Computed properties of CsNaO8BrCl (R3m)

CsNaO8BrCl was modelled from CsKO8Cl2 (R-3m) by replacing 50% of the Cl by Br in an ordered pattern, then replacing K by Na.

How was it computed?
The geometry is from HSE06 (VASP, 520 eV cutoff) under symmetry constraints. Single-point runs followed with G0W0@PBEsol (VASP).

Computing times, on virtual CPUs of a shared Intel Xeon server
Method | k-points | One run
HSE06 (VASP) | 2×2×2 | 8.1 min on 1 CPU
r2SCAN (VASP) | 6×6×6 | 3 min on 2 CPUs
MN12-SX (VASP) | 3×3×3 | 2.9 min on 16 CPUs
G0W0@PBEsol (VASP) | 3×3×3 | 66 min on 16 CPUs
evGW0@r2SCAN (VASP) | 3×3×3 | 63 min on 16 CPUs
One run is the wall time to compute the 12-atom cell from scratch, at fixed geometry with those k-points, plus any analysis of its bands, orbitals and charges, which differs between methods. Semilocal runs correct the energies, forces and stresses of HSE06 (VASP) for a coarse k-mesh, and a single run's time leaves them out.

The G0W0@PBEsol gap is rough, as its basis and k-mesh aren't fully converged. The formation energy's elemental references include the Br2 molecule. Optical values are for the mean permittivity over polarisations, from direct transitions, broadened by 0.1 eV or more, and lack excitons, local fields and phonons. They have a k-mesh of their own, which can leave them a few per cent off. For G0W0@PBEsol they come from the transitions of r2SCAN, all moved by the difference between the direct gaps, which can jump by a few tenths of an eV where that gap changes its k-point or its bands. For HSE06 they come from its own bands, often on a coarser mesh. The onset of absorption is not the band gap. In tests on known crystals, it was typically 23% too low in PBEsol and 8% too low in r2SCAN, but 9% too high with the hybrid HSE06. The HSE06 k-mesh is coarse, which can put its gap about 0.1 eV off.

What does the calculation predict?
Method | Band gap (eV) | Formation energy (eV/atom) | Volume per atom (Å³) | Onset of strong absorption (10 per μm), in eV
HSE06 | 5.70 | −0.501 | 16.90 | 7.21
G0W0@PBEsol | 7.51 | n/a | n/a | 8.87

In HSE06 the gap is direct; the valence edge is mainly O p; the conduction edge is mainly O p and Br s. The self-consistent evGW0@r2SCAN in the program VASP gives a band gap of 8.41 eV. The machine-learned potential MACE-MPA-0+D3(BJ) disagrees on the formation energy, giving −0.771 eV/atom. LDA in the program GPAW disagrees on the formation energy, giving −0.760 eV/atom.

What is known of its stability?
At 0 K, the machine-learned potential MACE-MPA-0+D3(BJ) finds no imaginary vibration in a supercell of 48 atoms.

Where are the atoms?
data_CsNaO8BrCl
_symmetry_space_group_name_H-M 'R3m'
_symmetry_Int_Tables_number 160
_cell_length_a 5.766
_cell_length_b 5.766
_cell_length_c 21.135
_cell_angle_alpha 90
_cell_angle_beta 90
_cell_angle_gamma 120
loop_
_atom_site_label
_atom_site_fract_x
_atom_site_fract_y
_atom_site_fract_z
O1 0 0 0.1483
O2 0 0 0.8432
O3 0.1525 0.305 0.2501
O4 0.5313 0.0627 0.0862
Br1 0 0 0.2242
Cl1 0 0 0.7758
Na1 0 0 0.4984
Cs1 0 0 0.0008